Relaxed structures: AgCl

In AgCl, one Ag atom in 16 was replaced by Co or Cd. All runs used one cell of 32 atoms, in which the atoms and the lattice relaxed.

AgCl (P42/mnm), relaxed in HSE06:
{"group": "P4_2/mnm", "cell": {"a": 7.314, "c": 4.345}, "sites": [["Ag", "4g", 0.1803, 0.8197, 0], ["Cl", "4f", 0.1851, 0.1851, 0]]}

Cd substituting for Ag in AgCl (P42/mnm), 1 in 16, relaxed in PBEsol:
{"group": "Imm2", "cell": {"a": 9.982, "b": 17.251, "c": 9.966}, "sites": [["Ag", "2a", 0, 0, 0.8128], ["Ag", "2b", 0, 0.5, 0.173], ["Ag", "2b", 0, 0.5, 0.8225], ["Ag", "4d", 0, 0.2498, 0.1803], ["Ag", "4d", 0, 0.2533, 0.8193], ["Ag", "8e", 0.1771, 0.3736, 0.4969], ["Ag", "8e", 0.1829, 0.1264, 0.5088], ["Cd", "2a", 0, 0, 0.1761], ["Cl", "4c", 0.1897, 0, 0.0015], ["Cl", "4c", 0.1939, 0.5, 0.9971], ["Cl", "4d", 0, 0.1234, 0.3114], ["Cl", "4d", 0, 0.1266, 0.6926], ["Cl", "4d", 0, 0.3759, 0.3062], ["Cl", "4d", 0, 0.3767, 0.6886], ["Cl", "8e", 0.1893, 0.2491, 0.9997]]}
